Relaxed structures: C4H9NO4Se

Hydrostatic pressure was applied to C4H9NO4Se. The atoms and the lattice relaxed at each pressure.

C4H9NO4Se (Pc), relaxed in r2SCAN+D3(BJ)-ATM:
{"group": "Pc", "cell": {"a": 7.151, "b": 4.858, "c": 12.054, "beta": 117.82}, "sites": [["C", "2a", 0.1687, 0.3212, 0.2756], ["C", "2a", 0.5803, 0.3327, 0.9761], ["C", "2a", 0.7634, 0.4899, 0.4904], ["C", "2a", 0.9918, 0.4928, 0.7673], ["H", "2a", 0.0556, 0.3646, 0.8515], ["H", "2a", 0.2746, 0.1435, 0.5205], ["H", "2a", 0.3096, 0.3127, 0.6513], ["H", "2a", 0.3336, 0.0363, 0.1529], ["H", "2a", 0.4068, 0.0285, 0.8769], ["H", "2a", 0.5126, 0.1689, 0.6398], ["H", "2a", 0.7085, 0.3631, 0.4063], ["H", "2a", 0.8652, 0.3811, 0.2663], ["H", "2a", 0.8927, 0.3818, 0.9965], ["N", "2a", 0.3563, 0.146, 0.617], ["O", "2a", 0.2134, 0.1268, 0.3548], ["O", "2a", 0.2594, 0.3601, 0.2102], ["O", "2a", 0.479, 0.3653, 0.0329], ["O", "2a", 0.5418, 0.1376, 0.8918], ["Se", "2a", 0.8718, 0.2316, 0.6293]]}

C4H9NO4Se (Pc), at 1.5 GPa, relaxed in r2SCAN+D3(BJ):
{"group": "Pc", "cell": {"a": 6.79, "b": 4.774, "c": 11.858, "beta": 117.24}, "sites": [["C", "2a", 0.1655, 0.3287, 0.279], ["C", "2a", 0.5806, 0.3396, 0.9732], ["C", "2a", 0.772, 0.478, 0.4886], ["C", "2a", 0.9791, 0.4791, 0.766], ["H", "2a", 0.0395, 0.3503, 0.8513], ["H", "2a", 0.2688, 0.1331, 0.5224], ["H", "2a", 0.3198, 0.3039, 0.6573], ["H", "2a", 0.3391, 0.0517, 0.1569], ["H", "2a", 0.4046, 0.0273, 0.8763], ["H", "2a", 0.5235, 0.1518, 0.6366], ["H", "2a", 0.7175, 0.3512, 0.4031], ["H", "2a", 0.8398, 0.3963, 0.2592], ["H", "2a", 0.9109, 0.3934, 0.9977], ["N", "2a", 0.3615, 0.133, 0.6193], ["O", "2a", 0.2, 0.1251, 0.355], ["O", "2a", 0.2735, 0.371, 0.2193], ["O", "2a", 0.4682, 0.3754, 0.0277], ["O", "2a", 0.5473, 0.1363, 0.8911], ["Se", "2a", 0.8741, 0.2129, 0.6273]]}

C4H9NO4Se (Pc), at 1.5 GPa, relaxed in rVV10:
{"group": "Pc", "cell": {"a": 6.83, "b": 4.823, "c": 11.845, "beta": 116.92}, "sites": [["C", "2a", 0.1641, 0.3315, 0.279], ["C", "2a", 0.5819, 0.3429, 0.973], ["C", "2a", 0.7713, 0.4739, 0.4872], ["C", "2a", 0.9803, 0.4757, 0.7684], ["H", "2a", 0.0419, 0.3464, 0.8539], ["H", "2a", 0.2679, 0.1298, 0.5211], ["H", "2a", 0.3181, 0.299, 0.6574], ["H", "2a", 0.3376, 0.057, 0.1563], ["H", "2a", 0.408, 0.0282, 0.8766], ["H", "2a", 0.5231, 0.1476, 0.6366], ["H", "2a", 0.7165, 0.346, 0.4016], ["H", "2a", 0.8408, 0.4018, 0.2624], ["H", "2a", 0.911, 0.4, 0.996], ["N", "2a", 0.3603, 0.1285, 0.6189], ["O", "2a", 0.1979, 0.1245, 0.3539], ["O", "2a", 0.2721, 0.3751, 0.218], ["O", "2a", 0.4677, 0.3791, 0.0274], ["O", "2a", 0.5511, 0.1356, 0.8916], ["Se", "2a", 0.8734, 0.2073, 0.6279]]}

C4H9NO4Se (Pc), at 1.5 GPa, relaxed in r2SCAN+D3(BJ)-ATM:
{"group": "Pc", "cell": {"a": 6.81, "b": 4.78, "c": 11.882, "beta": 117.27}, "sites": [["C", "2a", 0.1657, 0.328, 0.2789], ["C", "2a", 0.5804, 0.3389, 0.9733], ["C", "2a", 0.7715, 0.4793, 0.4888], ["C", "2a", 0.9796, 0.4803, 0.7659], ["H", "2a", 0.0398, 0.3517, 0.851], ["H", "2a", 0.2693, 0.1336, 0.5225], ["H", "2a", 0.3195, 0.3046, 0.6569], ["H", "2a", 0.3391, 0.0505, 0.1568], ["H", "2a", 0.4045, 0.0273, 0.8764], ["H", "2a", 0.5231, 0.153, 0.6368], ["H", "2a", 0.7174, 0.3527, 0.4034], ["H", "2a", 0.841, 0.3949, 0.2592], ["H", "2a", 0.9099, 0.3918, 0.9979], ["N", "2a", 0.3614, 0.1339, 0.6193], ["O", "2a", 0.2007, 0.1251, 0.355], ["O", "2a", 0.2729, 0.37, 0.219], ["O", "2a", 0.4685, 0.3748, 0.0277], ["O", "2a", 0.5468, 0.1361, 0.8911], ["Se", "2a", 0.8739, 0.2145, 0.6274]]}

C4H9NO4Se (Pc), at 1.5 GPa, relaxed in HSE06+D3(BJ):
{"group": "Pc", "cell": {"a": 6.842, "b": 4.782, "c": 11.835, "beta": 116.86}, "sites": [["C", "2a", 0.1647, 0.3244, 0.2778], ["C", "2a", 0.5831, 0.3354, 0.9742], ["C", "2a", 0.7725, 0.483, 0.4899], ["C", "2a", 0.9809, 0.4854, 0.767], ["H", "2a", 0.0423, 0.3559, 0.8519], ["H", "2a", 0.2704, 0.1369, 0.5206], ["H", "2a", 0.3129, 0.3082, 0.6541], ["H", "2a", 0.3342, 0.0469, 0.1545], ["H", "2a", 0.4086, 0.0277, 0.8768], ["H", "2a", 0.5189, 0.1585, 0.6372], ["H", "2a", 0.7195, 0.3548, 0.405], ["H", "2a", 0.8457, 0.3886, 0.2631], ["H", "2a", 0.9095, 0.3886, 0.998], ["N", "2a", 0.3577, 0.1379, 0.6177], ["O", "2a", 0.2038, 0.1245, 0.3549], ["O", "2a", 0.266, 0.3662, 0.2148], ["O", "2a", 0.4729, 0.3706, 0.0292], ["O", "2a", 0.5493, 0.1346, 0.8919], ["Se", "2a", 0.8722, 0.2224, 0.6287]]}

C4H9NO4Se (Pc), at 3 GPa, relaxed in r2SCAN+D3(BJ):
{"group": "Pc", "cell": {"a": 6.558, "b": 4.706, "c": 11.769, "beta": 116.79}, "sites": [["C", "2a", 0.1623, 0.3332, 0.2814], ["C", "2a", 0.5817, 0.3436, 0.9714], ["C", "2a", 0.7797, 0.4712, 0.4883], ["C", "2a", 0.9692, 0.4698, 0.7645], ["H", "2a", 0.0262, 0.339, 0.8497], ["H", "2a", 0.2652, 0.1281, 0.5238], ["H", "2a", 0.3265, 0.3001, 0.6607], ["H", "2a", 0.3407, 0.0604, 0.159], ["H", "2a", 0.4036, 0.0264, 0.876], ["H", "2a", 0.5304, 0.1402, 0.6345], ["H", "2a", 0.7268, 0.3438, 0.4024], ["H", "2a", 0.8212, 0.4071, 0.2537], ["H", "2a", 0.9253, 0.3994, 0.9997], ["N", "2a", 0.3642, 0.1258, 0.6206], ["O", "2a", 0.1908, 0.1252, 0.3558], ["O", "2a", 0.282, 0.3761, 0.2254], ["O", "2a", 0.4616, 0.3811, 0.0243], ["O", "2a", 0.5512, 0.1356, 0.8903], ["Se", "2a", 0.8764, 0.2009, 0.6261]]}

C4H9NO4Se (Pc), at 3 GPa, relaxed in r2SCAN+D3(BJ)-ATM:
{"group": "Pc", "cell": {"a": 6.572, "b": 4.71, "c": 11.788, "beta": 116.72}, "sites": [["C", "2a", 0.1624, 0.3326, 0.2814], ["C", "2a", 0.5814, 0.3428, 0.9714], ["C", "2a", 0.7797, 0.4731, 0.4885], ["C", "2a", 0.9692, 0.4712, 0.7642], ["H", "2a", 0.025, 0.3405, 0.8491], ["H", "2a", 0.2651, 0.1284, 0.5242], ["H", "2a", 0.3272, 0.3006, 0.6608], ["H", "2a", 0.3415, 0.0597, 0.1593], ["H", "2a", 0.4033, 0.0263, 0.8761], ["H", "2a", 0.53, 0.1407, 0.6341], ["H", "2a", 0.7278, 0.346, 0.4027], ["H", "2a", 0.8216, 0.4051, 0.2531], ["H", "2a", 0.9246, 0.3968, 0.0001], ["N", "2a", 0.3645, 0.1263, 0.6207], ["O", "2a", 0.1908, 0.1249, 0.3558], ["O", "2a", 0.2822, 0.3757, 0.2257], ["O", "2a", 0.4614, 0.381, 0.024], ["O", "2a", 0.5508, 0.1349, 0.8904], ["Se", "2a", 0.8765, 0.2028, 0.6259]]}

C4H9NO4Se (Pc), at 3 GPa, relaxed in HSE06+D3(BJ):
{"group": "Pc", "cell": {"a": 6.595, "b": 4.71, "c": 11.733, "beta": 116.47}, "sites": [["C", "2a", 0.1621, 0.3299, 0.2805], ["C", "2a", 0.5835, 0.3407, 0.9724], ["C", "2a", 0.7799, 0.4753, 0.4889], ["C", "2a", 0.9707, 0.4749, 0.7649], ["H", "2a", 0.0275, 0.344, 0.85], ["H", "2a", 0.2647, 0.1308, 0.5228], ["H", "2a", 0.3231, 0.3031, 0.6592], ["H", "2a", 0.3384, 0.0576, 0.1578], ["H", "2a", 0.4059, 0.027, 0.8767], ["H", "2a", 0.5267, 0.1443, 0.634], ["H", "2a", 0.7278, 0.3475, 0.4032], ["H", "2a", 0.8256, 0.4002, 0.2557], ["H", "2a", 0.9235, 0.3948, 0.9994], ["N", "2a", 0.3619, 0.1289, 0.6196], ["O", "2a", 0.1929, 0.1242, 0.3555], ["O", "2a", 0.2776, 0.3728, 0.2227], ["O", "2a", 0.4658, 0.3787, 0.0259], ["O", "2a", 0.5519, 0.134, 0.8913], ["Se", "2a", 0.8755, 0.2084, 0.6268]]}

C4H9NO4Se (Pc), at 4.5 GPa, relaxed in r2SCAN+D3(BJ):
{"group": "Pc", "cell": {"a": 6.361, "b": 4.619, "c": 11.717, "beta": 115.87}, "sites": [["C", "2a", 0.1578, 0.3364, 0.2839], ["C", "2a", 0.5837, 0.346, 0.9695], ["C", "2a", 0.7911, 0.4703, 0.4893], ["C", "2a", 0.956, 0.4648, 0.7616], ["H", "2a", 0.0029, 0.331, 0.8455], ["H", "2a", 0.2603, 0.1208, 0.5262], ["H", "2a", 0.3338, 0.2964, 0.6638], ["H", "2a", 0.345, 0.0703, 0.162], ["H", "2a", 0.4026, 0.0248, 0.8756], ["H", "2a", 0.535, 0.1295, 0.6302], ["H", "2a", 0.7471, 0.3428, 0.4039], ["H", "2a", 0.8008, 0.4097, 0.2456], ["H", "2a", 0.9417, 0.3951, 0.0049], ["N", "2a", 0.367, 0.1178, 0.6216], ["O", "2a", 0.1806, 0.1242, 0.3571], ["O", "2a", 0.2899, 0.3817, 0.2323], ["O", "2a", 0.455, 0.3883, 0.0199], ["O", "2a", 0.5553, 0.1325, 0.8894], ["Se", "2a", 0.8793, 0.1929, 0.6248]]}

C4H9NO4Se (Pc), at 4.5 GPa, relaxed in rVV10:
{"group": "Pc", "cell": {"a": 6.419, "b": 4.67, "c": 11.724, "beta": 115.7}, "sites": [["C", "2a", 0.1572, 0.3396, 0.2838], ["C", "2a", 0.5851, 0.3496, 0.9699], ["C", "2a", 0.7893, 0.4658, 0.4879], ["C", "2a", 0.9584, 0.4612, 0.7638], ["H", "2a", 0.0073, 0.327, 0.848], ["H", "2a", 0.26, 0.1186, 0.5248], ["H", "2a", 0.3314, 0.2933, 0.6635], ["H", "2a", 0.3425, 0.0736, 0.1613], ["H", "2a", 0.4059, 0.0259, 0.8758], ["H", "2a", 0.5339, 0.1265, 0.6307], ["H", "2a", 0.7434, 0.3372, 0.4022], ["H", "2a", 0.8035, 0.4155, 0.2486], ["H", "2a", 0.9401, 0.4022, 0.0028], ["N", "2a", 0.3654, 0.115, 0.6211], ["O", "2a", 0.1803, 0.1252, 0.3566], ["O", "2a", 0.2879, 0.3847, 0.2306], ["O", "2a", 0.4569, 0.3907, 0.0212], ["O", "2a", 0.5576, 0.1338, 0.8897], ["Se", "2a", 0.879, 0.1869, 0.6251]]}

C4H9NO4Se (Pc), at 4.5 GPa, relaxed in r2SCAN+D3(BJ)-ATM:
{"group": "Pc", "cell": {"a": 6.376, "b": 4.628, "c": 11.732, "beta": 115.89}, "sites": [["C", "2a", 0.1583, 0.3359, 0.2837], ["C", "2a", 0.5834, 0.3456, 0.9696], ["C", "2a", 0.7903, 0.471, 0.4894], ["C", "2a", 0.9569, 0.466, 0.7617], ["H", "2a", 0.004, 0.3325, 0.8455], ["H", "2a", 0.2609, 0.1215, 0.5262], ["H", "2a", 0.3334, 0.2968, 0.6635], ["H", "2a", 0.3448, 0.0694, 0.1618], ["H", "2a", 0.4027, 0.0251, 0.8758], ["H", "2a", 0.5348, 0.1305, 0.6306], ["H", "2a", 0.7459, 0.3435, 0.4041], ["H", "2a", 0.8024, 0.4085, 0.246], ["H", "2a", 0.9404, 0.3946, 0.0045], ["N", "2a", 0.367, 0.1186, 0.6216], ["O", "2a", 0.1813, 0.1241, 0.3569], ["O", "2a", 0.2897, 0.3812, 0.232], ["O", "2a", 0.4551, 0.3879, 0.02], ["O", "2a", 0.5549, 0.1325, 0.8897], ["Se", "2a", 0.8792, 0.1944, 0.6249]]}

C4H9NO4Se (Pc), at 4.5 GPa, relaxed in HSE06+D3(BJ):
{"group": "Pc", "cell": {"a": 6.411, "b": 4.634, "c": 11.671, "beta": 115.88}, "sites": [["C", "2a", 0.1586, 0.3337, 0.2828], ["C", "2a", 0.5851, 0.3437, 0.9705], ["C", "2a", 0.7886, 0.4718, 0.4893], ["C", "2a", 0.9603, 0.4683, 0.7629], ["H", "2a", 0.0108, 0.335, 0.8474], ["H", "2a", 0.2614, 0.1245, 0.5244], ["H", "2a", 0.3284, 0.2994, 0.6619], ["H", "2a", 0.341, 0.0666, 0.1602], ["H", "2a", 0.4055, 0.0257, 0.8763], ["H", "2a", 0.5315, 0.1345, 0.6315], ["H", "2a", 0.7416, 0.3434, 0.4036], ["H", "2a", 0.8082, 0.4061, 0.2493], ["H", "2a", 0.9372, 0.395, 0.003], ["N", "2a", 0.364, 0.1217, 0.6206], ["O", "2a", 0.1844, 0.1235, 0.3565], ["O", "2a", 0.2849, 0.3785, 0.2287], ["O", "2a", 0.46, 0.3849, 0.0222], ["O", "2a", 0.5557, 0.1324, 0.8904], ["Se", "2a", 0.8778, 0.1988, 0.6256]]}
